Relaxed structures: Ba3CdP2O

In Ba3CdP2O, every Cd atom was replaced by Mg, Ca or Ni. Each began in the structure of Ba3CdP2O, and the atoms and the lattice relaxed within its symmetry.

Ba3CdP2O (P4/mmm), unstable to distortion according to a learned potential, relaxed in PBE (VASP):
{"group": "P4/mmm", "cell": {"a": 4.6, "c": 10.854}, "sites": [["Ba", "1d", 0.5, 0.5, 0.5], ["Ba", "2g", 0, 0, 0.2609], ["Cd", "1c", 0.5, 0.5, 0], ["O", "1b", 0, 0, 0.5], ["P", "2h", 0.5, 0.5, 0.2221]]}

Ba3MgP2O (P4/mmm), unstable to distortion according to a learned potential, relaxed in PBE (VASP):
{"group": "P4/mmm", "cell": {"a": 4.575, "c": 10.915}, "sites": [["Ba", "1d", 0.5, 0.5, 0.5], ["Ba", "2g", 0, 0, 0.2616], ["Mg", "1c", 0.5, 0.5, 0], ["O", "1b", 0, 0, 0.5], ["P", "2h", 0.5, 0.5, 0.2186]]}

Ba3MgP2O (P4/mmm), held on the lattice of Ba3CdP2O, relaxed in PBE (VASP):
{"group": "P4/mmm", "cell": {"a": 4.6, "c": 10.854}, "sites": [["Ba", "1d", 0.5, 0.5, 0.5], ["Ba", "2g", 0, 0, 0.2615], ["Mg", "1c", 0.5, 0.5, 0], ["O", "1b", 0, 0, 0.5], ["P", "2h", 0.5, 0.5, 0.2193]]}
